Relaxed structures: Hf4PtSe6Te4

In Hf4PtSe6Te4, every Pt atom was replaced by Sn or W. Each began in the structure of Hf4PtSe6Te4, and the atoms and the lattice relaxed within its symmetry.

Hf4PtSe6Te4 (P3m1), relaxed in r2SCAN+rVV10 (VASP):
{"group": "P3m1", "cell": {"a": 3.837, "c": 31.564}, "sites": [["Hf", "1a", 0, 0, 0.0091], ["Hf", "1a", 0, 0, 0.4011], ["Hf", "1a", 0, 0, 0.5925], ["Hf", "1a", 0, 0, 0.7999], ["Pt", "1a", 0, 0, 0.1924], ["Se", "1b", "1/3", "2/3", 0.0571], ["Se", "1b", "1/3", "2/3", 0.4479], ["Se", "1c", "2/3", "1/3", 0.1511], ["Se", "1c", "2/3", "1/3", 0.5458], ["Se", "1c", "2/3", "1/3", 0.7532], ["Se", "1c", "2/3", "1/3", 0.9609], ["Te", "1b", "1/3", "2/3", 0.2372], ["Te", "1b", "1/3", "2/3", 0.6507], ["Te", "1b", "1/3", "2/3", 0.8582], ["Te", "1c", "2/3", "1/3", 0.3429]]}

Hf4PtSe6Te4 (P3m1), relaxed in rev-vdW-DF2 (VASP):
{"group": "P3m1", "cell": {"a": 3.822, "c": 31.165}, "sites": [["Hf", "1a", 0, 0, 0.0098], ["Hf", "1a", 0, 0, 0.4], ["Hf", "1a", 0, 0, 0.5924], ["Hf", "1a", 0, 0, 0.8003], ["Pt", "1a", 0, 0, 0.1922], ["Se", "1b", "1/3", "2/3", 0.0594], ["Se", "1b", "1/3", "2/3", 0.4481], ["Se", "1c", "2/3", "1/3", 0.1498], ["Se", "1c", "2/3", "1/3", 0.5444], ["Se", "1c", "2/3", "1/3", 0.7522], ["Se", "1c", "2/3", "1/3", 0.9601], ["Te", "1b", "1/3", "2/3", 0.2387], ["Te", "1b", "1/3", "2/3", 0.6523], ["Te", "1b", "1/3", "2/3", 0.8602], ["Te", "1c", "2/3", "1/3", 0.3401]]}

Hf4SnSe6Te4 (P3m1), relaxed in rev-vdW-DF2 (VASP):
{"group": "P3m1", "cell": {"a": 3.833, "c": 32.236}, "sites": [["Hf", "1a", 0, 0, 0.4104], ["Hf", "1a", 0, 0, 0.5961], ["Hf", "1a", 0, 0, 0.7969], ["Hf", "1a", 0, 0, 0.9996], ["Se", "1b", "1/3", "2/3", 0.0473], ["Se", "1b", "1/3", "2/3", 0.4566], ["Se", "1c", "2/3", "1/3", 0.1401], ["Se", "1c", "2/3", "1/3", 0.5499], ["Se", "1c", "2/3", "1/3", 0.7506], ["Se", "1c", "2/3", "1/3", 0.9517], ["Sn", "1a", 0, 0, 0.1899], ["Te", "1b", "1/3", "2/3", 0.2499], ["Te", "1b", "1/3", "2/3", 0.6538], ["Te", "1b", "1/3", "2/3", 0.8547], ["Te", "1c", "2/3", "1/3", 0.3526]]}

Hf4WSe6Te4 (P3m1), unstable to distortion according to a learned potential, relaxed in rev-vdW-DF2 (VASP):
{"group": "P3m1", "cell": {"a": 3.732, "c": 32.08}, "sites": [["Hf", "1a", 0, 0, 0.0051], ["Hf", "1a", 0, 0, 0.4051], ["Hf", "1a", 0, 0, 0.5942], ["Hf", "1a", 0, 0, 0.7988], ["Se", "1b", "1/3", "2/3", 0.0546], ["Se", "1b", "1/3", "2/3", 0.4532], ["Se", "1c", "2/3", "1/3", 0.1445], ["Se", "1c", "2/3", "1/3", 0.5462], ["Se", "1c", "2/3", "1/3", 0.7506], ["Se", "1c", "2/3", "1/3", 0.9557], ["Te", "1b", "1/3", "2/3", 0.2447], ["Te", "1b", "1/3", "2/3", 0.6537], ["Te", "1b", "1/3", "2/3", 0.8583], ["Te", "1c", "2/3", "1/3", 0.3457], ["W", "1a", 0, 0, 0.1895]]}
